Relaxed structures: Cu2ZnSnSe4

In Cu2ZnSnSe4, one Sn atom in 5 was replaced by Ti or Mo. All runs used one cell of 40 atoms, in which the atoms and the lattice relaxed.

Ti substituting for Sn in Cu2ZnSnSe4 (I-42m), 1 in 5, relaxed in r2SCAN:
{"group": "I-4", "cell": {"a": 12.69, "c": 11.354}, "sites": [["Cu", "2c", 0, 0.5, 0.25], ["Cu", "2d", 0, 0.5, 0.75], ["Cu", "8g", 0.0986, 0.1986, 0.7463], ["Cu", "8g", 0.1001, 0.1978, 0.2536], ["Se", "8g", 0.0445, 0.3483, 0.3666], ["Se", "8g", 0.0479, 0.8559, 0.1353], ["Se", "8g", 0.0492, 0.852, 0.6246], ["Se", "8g", 0.0562, 0.3507, 0.8642], ["Se", "8g", 0.2463, 0.7473, 0.3649], ["Sn", "8g", 0.0988, 0.7005, 0.9999], ["Ti", "2b", 0, 0, 0.5], ["Zn", "2a", 0, 0, 0], ["Zn", "8g", 0.101, 0.7007, 0.5006]]}

Ti substituting for Sn in Cu2ZnSnSe4 (I-42m), 1 in 5, relaxed in PBEsol:
{"group": "I-4", "cell": {"a": 12.621, "c": 11.241}, "sites": [["Cu", "2c", 0, 0.5, 0.25], ["Cu", "2d", 0, 0.5, 0.75], ["Cu", "8g", 0.0986, 0.1983, 0.7459], ["Cu", "8g", 0.1001, 0.1979, 0.2539], ["Se", "8g", 0.0435, 0.348, 0.3649], ["Se", "8g", 0.0475, 0.8569, 0.1374], ["Se", "8g", 0.0494, 0.8518, 0.6253], ["Se", "8g", 0.0572, 0.3507, 0.8619], ["Se", "8g", 0.2455, 0.7469, 0.363], ["Sn", "8g", 0.0986, 0.7006, 0], ["Ti", "2b", 0, 0, 0.5], ["Zn", "2a", 0, 0, 0], ["Zn", "8g", 0.1013, 0.7004, 0.5007]]}

Mo substituting for Sn in Cu2ZnSnSe4 (I-42m), 1 in 5, spin-polarized, relaxed in r2SCAN:
{"group": "I-4", "cell": {"a": 12.693, "c": 11.359}, "sites": [["Cu", "2c", 0, 0.5, 0.25], ["Cu", "2d", 0, 0.5, 0.75], ["Cu", "8g", 0.098, 0.1988, 0.7469], ["Cu", "8g", 0.1007, 0.1983, 0.2528], ["Mo", "2b", 0, 0, 0.5], ["Se", "8g", 0.0445, 0.3482, 0.3666], ["Se", "8g", 0.0479, 0.8557, 0.1353], ["Se", "8g", 0.0497, 0.8515, 0.6268], ["Se", "8g", 0.0562, 0.3509, 0.8643], ["Se", "8g", 0.2458, 0.7478, 0.365], ["Sn", "8g", 0.099, 0.7004, 0], ["Zn", "2a", 0, 0, 0], ["Zn", "8g", 0.1007, 0.7011, 0.5009]]}

Mo substituting for Sn in Cu2ZnSnSe4 (I-42m), 1 in 5, spin-polarized, relaxed in PBEsol:
{"group": "I-4", "cell": {"a": 12.621, "c": 11.248}, "sites": [["Cu", "2c", 0, 0.5, 0.25], ["Cu", "2d", 0, 0.5, 0.75], ["Cu", "8g", 0.0978, 0.1984, 0.7466], ["Cu", "8g", 0.1008, 0.1986, 0.2528], ["Mo", "2b", 0, 0, 0.5], ["Se", "8g", 0.0433, 0.3478, 0.365], ["Se", "8g", 0.0473, 0.8568, 0.1373], ["Se", "8g", 0.0497, 0.8525, 0.6269], ["Se", "8g", 0.0574, 0.3509, 0.8619], ["Se", "8g", 0.2449, 0.7478, 0.363], ["Sn", "8g", 0.0987, 0.7004, 0], ["Zn", "2a", 0, 0, 0], ["Zn", "8g", 0.1011, 0.701, 0.5011]]}
